Monoclinic Co4Si3Ge from first principles

This crystal was modelled from CoGe (C2/m) by replacing 75% of the Ge by Si in an ordered pattern.

r2SCAN: meta-GGA DFT (VASP), gave the structure
HSE06: hybrid DFT (VASP), at the r2SCAN geometry
PBEsol: plane-wave DFT (VASP), relaxed for itself
PET-OMat-S: machine-learned potential, relaxed for itself

Computing times, on virtual CPUs of a shared Intel Xeon server
Method | k-points | One run
r2SCAN (VASP) | 10×10×7 | not given
r2SCAN (GPAW) | 10×10×7 | 8.2 min on 8 CPUs
PBEsol (VASP) | 10×10×7 | not given
HSE06 (VASP) | 8×8×6 | not given
M06-SX (VASP) | 8×8×6 | not given
PET-OMat-S | n/a | under 1 s on 1 CPU
One run is the wall time to compute the 8-atom cell from scratch, at fixed geometry with those k-points, plus any analysis of its bands, orbitals and charges, which differs between methods. HSE06 (VASP) takes its exact exchange from every second k-point along each axis. M06-SX (VASP) takes its exact exchange from every second k-point along each axis.

The properties listed below are for a state with no moment on Co. HSE06 tends to make a metal's bands too wide and its moments too large, so a GGA is often nearer to measurement. The density of states is a broadened average over interpolated bands, and can be 20% or more from the value at the Fermi level itself.

data_Co4Si3Ge
_symmetry_space_group_name_H-M 'Cm'
_symmetry_Int_Tables_number 8
_cell_length_a 11.176
_cell_length_b 3.615
_cell_length_c 4.803
_cell_angle_alpha 90
_cell_angle_beta 100.52
_cell_angle_gamma 90
loop_
_atom_site_label
_atom_site_fract_x
_atom_site_fract_y
_atom_site_fract_z
Co1 0.0028 0 0.9985
Co2 0.0011 0 0.5019
Co3 0.1982 0 0.3291
Co4 0.7992 0 0.6734
Si1 0.1855 0 0.821
Ge1 0.8129 0 0.1714
Si2 0.4309 0 0.717
Si3 0.5693 0 0.2877

Formation energy (eV/atom): r2SCAN gives −0.290, PBEsol gives −0.509, PET-OMat-S gives −0.406
Volume per atom (Å³): r2SCAN gives 11.92, PBEsol gives 11.87, PET-OMat-S gives 12.32
Bulk modulus (GPa): PET-OMat-S gives 172
Density of states within 0.4 eV of E_F (states/eV per atom): r2SCAN gives 0.53, HSE06 gives 0.31, PBEsol gives 0.58

It has no band gap in r2SCAN, and the states at the Fermi level are mainly Co d. It has none in HSE06 or M06-SX either.

At 0 K, PET-OMat-S finds no imaginary vibration in a supercell of 64 atoms. Its r2SCAN energy of mixing from CoGe and CoSi in the C2/m structure is +10 meV/atom.